Relaxed structures: Sr5CaZn4

Films of Sr5CaZn4 with (110) faces were cut to different thicknesses. Each has the bulk's composition, and bare surfaces. Indices refer to the conventional cell of the ordered crystal (P4/mmm). The in-plane lattice was held at the bulk's, and all atoms relaxed.

Sr5CaZn4 (P4/mmm), relaxed in LDA (SIESTA):
{"group": "P4/mmm", "cell": {"a": 3.773, "c": 20.624}, "sites": [["Ca", "1d", 0.5, 0.5, 0.5], ["Sr", "1a", 0, 0, 0], ["Sr", "2g", 0, 0, 0.1817], ["Sr", "2g", 0, 0, 0.36], ["Zn", "2h", 0.5, 0.5, 0.0903], ["Zn", "2h", 0.5, 0.5, 0.2737]]}

The (110) surface of Sr5CaZn4 (P4/mmm), 5.4 Å film, relaxed in r2SCAN (our DFT code):
20
Lattice="21.5326 0 0 0 5.5399 0 0 0 15.7205" pbc="T T F"
Sr 7.928 2.77 6.33
Sr 13.604 2.77 6.33
Sr 0 2.77 6.38
Sr 4.023 2.77 6.412
Sr 17.51 2.77 6.412
Ca 10.766 0 6.571
Zn 1.996 0 6.906
Zn 6.062 0 6.869
Zn 15.47 0 6.869
Zn 19.536 0 6.906
Zn 1.996 2.77 8.814
Zn 19.536 2.77 8.814
Zn 6.062 2.77 8.852
Zn 15.47 2.77 8.852
Ca 10.766 2.77 9.149
Sr 0 0 9.34
Sr 4.023 0 9.308
Sr 17.51 0 9.308
Sr 7.928 0 9.391
Sr 13.604 0 9.391

The (110) surface of Sr5CaZn4 (P4/mmm), 5.4 Å film, relaxed in PBEsol (our DFT code):
20
Lattice="21.1603 0 0 0 5.4411 0 0 0 15.7205" pbc="T T F"
Sr 7.821 2.721 6.347
Sr 13.339 2.721 6.347
Sr 0 2.721 6.381
Sr 3.965 2.721 6.402
Sr 17.195 2.721 6.402
Ca 10.58 0 6.589
Zn 1.977 0 6.94
Zn 5.969 0 6.904
Zn 15.192 0 6.904
Zn 19.184 0 6.94
Zn 1.977 2.721 8.781
Zn 5.969 2.721 8.816
Zn 15.192 2.721 8.816
Zn 19.184 2.721 8.781
Ca 10.58 2.721 9.132
Sr 0 0 9.34
Sr 3.965 0 9.319
Sr 17.195 0 9.319
Sr 7.821 0 9.374
Sr 13.339 0 9.374

The (110) surface of Sr5CaZn4 (P4/mmm), 5.4 Å film, relaxed in r2SCAN+D3(BJ)-ATM (our DFT code):
20
Lattice="21.3724 0 0 0 5.5012 0 0 0 15.7205" pbc="T T F"
Sr 7.875 2.751 6.316
Sr 13.497 2.751 6.316
Sr 0 2.751 6.362
Sr 3.994 2.751 6.399
Sr 17.378 2.751 6.399
Ca 10.686 0 6.571
Zn 1.977 0 6.921
Zn 6.022 0 6.883
Zn 15.351 0 6.883
Zn 19.395 0 6.921
Zn 1.977 2.751 8.799
Zn 6.022 2.751 8.838
Zn 15.351 2.751 8.838
Zn 19.395 2.751 8.799
Ca 10.686 2.751 9.15
Sr 3.994 0 9.321
Sr 17.378 0 9.321
Sr 0 0 9.359
Sr 7.875 0 9.405
Sr 13.497 0 9.405

The (110) surface of Sr5CaZn4 (P4/mmm), 5.4 Å film, relaxed in LDA (SIESTA):
20
Lattice="20.6183 0 0 0 5.3369 0 0 0 15.7205" pbc="T T F"
Sr 7.729 2.668 6.406
Sr 12.89 2.668 6.406
Sr 0 2.668 6.452
Sr 3.919 2.668 6.461
Sr 16.699 2.668 6.461
Ca 10.309 0 6.586
Zn 1.966 0 6.921
Zn 5.914 0 6.893
Zn 14.704 0 6.893
Zn 18.652 0 6.921
Zn 1.966 2.668 8.799
Zn 5.914 2.668 8.827
Zn 14.704 2.668 8.827
Zn 18.652 2.668 8.799
Ca 10.309 2.668 9.134
Sr 0 0 9.269
Sr 3.919 0 9.259
Sr 7.729 0 9.315
Sr 12.89 0 9.315
Sr 16.699 0 9.259

The (110) surface of Sr5CaZn4 (P4/mmm), 8.2 Å film, relaxed in r2SCAN (our DFT code):
30
Lattice="21.5326 0 0 0 5.5399 0 0 0 18.441" pbc="T T F"
Sr 7.795 2.77 6.348
Sr 13.737 2.77 6.348
Ca 10.766 0 6.475
Sr 0 2.77 6.496
Sr 3.935 2.77 6.501
Sr 17.597 2.77 6.501
Zn 1.972 0 6.712
Zn 5.938 0 6.663
Zn 15.595 0 6.663
Zn 19.56 0 6.712
Sr 0 0 9.221
Sr 3.968 0 9.221
Sr 7.821 0 9.221
Sr 13.711 0 9.221
Sr 17.564 0 9.221
Zn 1.928 2.77 9.221
Zn 6.026 2.77 9.221
Ca 10.766 2.77 9.221
Zn 15.507 2.77 9.221
Zn 19.605 2.77 9.221
Zn 1.972 0 11.729
Zn 19.56 0 11.729
Zn 5.938 0 11.778
Zn 15.595 0 11.778
Sr 0 2.77 11.946
Sr 3.935 2.77 11.94
Sr 17.597 2.77 11.94
Ca 10.766 0 11.966
Sr 7.795 2.77 12.093
Sr 13.737 2.77 12.093

The (110) surface of Sr5CaZn4 (P4/mmm), 8.2 Å film, relaxed in PBEsol (our DFT code):
30
Lattice="21.1603 0 0 0 5.4411 0 0 0 18.441" pbc="T T F"
Sr 7.678 2.721 6.394
Sr 13.483 2.721 6.394
Ca 10.58 0 6.524
Sr 0 2.721 6.517
Sr 3.873 2.721 6.514
Sr 17.287 2.721 6.514
Zn 1.941 0 6.731
Zn 5.84 0 6.706
Zn 15.32 0 6.706
Zn 19.219 0 6.731
Sr 0 0 9.221
Sr 3.903 0 9.221
Sr 7.717 0 9.221
Sr 13.443 0 9.221
Sr 17.258 0 9.221
Zn 1.909 2.721 9.221
Zn 5.927 2.721 9.221
Ca 10.58 2.721 9.221
Zn 15.233 2.721 9.221
Zn 19.251 2.721 9.221
Zn 1.941 0 11.71
Zn 5.84 0 11.735
Zn 15.32 0 11.735
Zn 19.219 0 11.71
Ca 10.58 0 11.917
Sr 0 2.721 11.924
Sr 3.873 2.721 11.927
Sr 17.287 2.721 11.927
Sr 7.678 2.721 12.047
Sr 13.483 2.721 12.047

The (110) surface of Sr5CaZn4 (P4/mmm), 8.2 Å film, relaxed in r2SCAN+D3(BJ)-ATM (our DFT code):
30
Lattice="21.3724 0 0 0 5.5012 0 0 0 18.441" pbc="T T F"
Sr 7.741 2.751 6.347
Sr 13.631 2.751 6.347
Ca 10.686 0 6.47
Sr 0 2.751 6.492
Sr 3.907 2.751 6.5
Sr 17.466 2.751 6.5
Zn 1.956 0 6.722
Zn 5.895 0 6.676
Zn 15.477 0 6.676
Zn 19.416 0 6.722
Sr 0 0 9.221
Sr 3.938 0 9.221
Sr 7.774 0 9.221
Sr 13.599 0 9.221
Sr 17.434 0 9.221
Zn 1.907 2.751 9.221
Zn 5.982 2.751 9.221
Ca 10.686 2.751 9.221
Zn 15.39 2.751 9.221
Zn 19.465 2.751 9.221
Zn 1.956 0 11.72
Zn 19.416 0 11.72
Zn 5.895 0 11.765
Zn 15.477 0 11.765
Sr 0 2.751 11.949
Sr 3.907 2.751 11.941
Sr 17.466 2.751 11.941
Ca 10.686 0 11.971
Sr 7.741 2.751 12.094
Sr 13.631 2.751 12.094

The (110) surface of Sr5CaZn4 (P4/mmm), 8.2 Å film, relaxed in LDA (SIESTA):
30
Lattice="20.6183 0 0 0 5.3369 0 0 0 18.441" pbc="T T F"
Ca 10.309 0 6.538
Sr 7.534 2.668 6.486
Sr 13.084 2.668 6.486
Sr 0 2.668 6.593
Sr 3.81 2.668 6.585
Sr 16.808 2.668 6.585
Zn 5.75 0 6.723
Zn 14.868 0 6.723
Zn 1.915 0 6.763
Zn 18.704 0 6.763
Sr 0 0 9.221
Sr 3.842 0 9.221
Sr 7.594 0 9.221
Sr 13.025 0 9.221
Sr 16.776 0 9.221
Zn 1.902 2.668 9.221
Zn 5.82 2.668 9.221
Ca 10.309 2.668 9.221
Zn 14.799 2.668 9.221
Zn 18.717 2.668 9.221
Zn 1.915 0 11.678
Zn 5.75 0 11.719
Zn 14.868 0 11.719
Zn 18.704 0 11.678
Sr 0 2.668 11.848
Ca 10.309 0 11.903
Sr 3.81 2.668 11.856
Sr 16.808 2.668 11.856
Sr 7.534 2.668 11.955
Sr 13.084 2.668 11.955

The (110) surface of Sr5CaZn4 (P4/mmm), 10.9 Å film, relaxed in r2SCAN+D3(BJ)-ATM (our DFT code):
40
Lattice="21.3724 0 0 0 5.5012 0 0 0 21.1616" pbc="T T F"
Sr 7.718 2.751 6.286
Sr 13.654 2.751 6.286
Sr 0 2.751 6.414
Sr 3.879 2.751 6.408
Sr 17.493 2.751 6.408
Ca 10.686 0 6.515
Zn 5.821 0 6.708
Zn 15.551 0 6.708
Zn 1.929 0 6.803
Zn 19.444 0 6.803
Zn 1.914 2.751 8.991
Zn 5.867 2.751 8.963
Zn 15.505 2.751 8.963
Zn 19.458 2.751 8.991
Sr 7.664 0 9.228
Sr 13.708 0 9.228
Ca 10.686 2.751 9.189
Sr 0 0 9.305
Sr 3.881 0 9.291
Sr 17.492 0 9.291
Sr 0 2.751 11.856
Sr 3.881 2.751 11.87
Sr 7.664 2.751 11.933
Sr 13.708 2.751 11.933
Sr 17.492 2.751 11.87
Ca 10.686 0 11.972
Zn 1.914 0 12.17
Zn 5.867 0 12.198
Zn 15.505 0 12.198
Zn 19.458 0 12.17
Zn 1.929 2.751 14.359
Zn 19.444 2.751 14.359
Zn 5.821 2.751 14.453
Zn 15.551 2.751 14.453
Ca 10.686 2.751 14.647
Sr 0 0 14.748
Sr 3.879 0 14.753
Sr 17.493 0 14.753
Sr 7.718 0 14.875
Sr 13.654 0 14.875

The (110) surface of Sr5CaZn4 (P4/mmm), 10.9 Å film, relaxed in LDA (SIESTA):
40
Lattice="20.6183 0 0 0 5.3369 0 0 0 21.1616" pbc="T T F"
Sr 7.527 2.668 6.468
Sr 13.092 2.668 6.468
Ca 10.309 0 6.626
Sr 0 2.668 6.603
Sr 3.798 2.668 6.579
Sr 16.82 2.668 6.579
Zn 5.702 0 6.836
Zn 14.916 0 6.836
Zn 1.902 0 6.942
Zn 18.716 0 6.942
Zn 1.896 2.668 9.085
Zn 5.761 2.668 9.058
Zn 14.857 2.668 9.058
Zn 18.722 2.668 9.085
Ca 10.309 2.668 9.22
Sr 3.824 0 9.348
Sr 7.524 0 9.278
Sr 13.095 0 9.278
Sr 16.795 0 9.348
Sr 0 0 9.366
Sr 0 2.668 11.796
Sr 3.824 2.668 11.814
Sr 16.795 2.668 11.814
Ca 10.309 0 11.942
Sr 7.524 2.668 11.883
Sr 13.095 2.668 11.883
Zn 1.896 0 12.077
Zn 5.761 0 12.104
Zn 14.857 0 12.104
Zn 18.722 0 12.077
Zn 1.902 2.668 14.219
Zn 18.716 2.668 14.219
Zn 5.702 2.668 14.326
Zn 14.916 2.668 14.326
Ca 10.309 2.668 14.536
Sr 0 0 14.559
Sr 3.798 0 14.583
Sr 16.82 0 14.583
Sr 7.527 0 14.694
Sr 13.092 0 14.694
